Relaxed structures: Pd

In pure Pd, a fraction x of the Pd atoms was replaced by Au. Every composition used one cell of 4 atoms, and the atoms and the lattice relaxed.

PdAu (P4/mmm), relaxed in r2SCAN (VASP):
{"group": "P4/mmm", "cell": {"a": 2.848, "c": 4.001}, "sites": [["Au", "1a", 0, 0, 0], ["Pd", "1d", 0.5, 0.5, 0.5]]}
